Rh4S3OCl4 (P3m1)

This crystal was built from IrSCl (Cm) by replacing 25% of the S by O in an ordered pattern, then replacing Ir by Rh.

Our DFT code relaxed the cell in rVV10, with our DFT code's soft PAW datasets, plane waves to 420 eV, Gaussian smearing of 0.1 eV. That geometry also served for G0W0@r2SCAN (VASP).

Computing times, on virtual CPUs of a shared AMD EPYC server
Method | k-points | One run
rVV10 (our DFT code) | 6×5×5 | 54 s on 1 CPU
r2SCAN+rVV10 (our DFT code) | 6×5×5 | 46 s on 1 CPU
HSE06 (our DFT code) | 6×5×5 | 62 s on 6 CPUs
HSE06 (VASP) | 3×3×3 | not given
G0W0@r2SCAN (VASP) | 3×3×3 | not given
evGW0@r2SCAN (VASP) | 3×3×3 | not given
One run is the wall time to compute the 12-atom cell from scratch, at fixed geometry with those k-points, plus any analysis of its bands, orbitals and charges, which differs between methods.

The G0W0@r2SCAN gap is rough, as its basis and k-mesh aren't fully converged. The formation energy's elemental references include the S8 molecule. The geometry comes from the rVV10 functional, which tends to make lattice constants too large, by up to about 3%.

The crystal is trigonal (P3m1). Its primitive cell in POSCAR format:
Rh4S3OCl4
1.0
0.3423 0 -5.6633
0 -6.7633 0
-5.8465 3.3816 -0.3534
O S Cl Rh
1 3 4 4
Direct
0.168 0.832 0.664
0.2195 0.8305 0.1633
0.2195 0.3328 0.6655
0.2195 0.3328 0.1633
0.7098 0.6664 0.3328
0.7098 0.6664 0.8297
0.762 0.1654 0.3307
0.7098 0.1633 0.8297
0.0054 0.9922 0.9844
0.0054 0.9922 0.5038
0.0041 0.4987 0.9974
0.0054 0.5116 0.5038

Band gap (eV): rVV10 gives 0.86, G0W0@r2SCAN gives 1.77
Formation energy (eV/atom): rVV10 gives −0.693
Volume per atom (Å³): rVV10 gives 18.73
Bulk modulus (GPa): rVV10 gives 43

In rVV10 the gap is indirect; the conduction edge is mainly Rh d. The self-consistent evGW0@r2SCAN in the program VASP gives a band gap of 1.91 eV. BEEF-vdW in the program VASP disagrees on the volume per atom, giving 20.15 Å³. The hybrid HSE06 in the program VASP disagrees on the band gap, giving 2.23 eV.

At 0 K, rVV10 finds no imaginary vibration at the zone centre.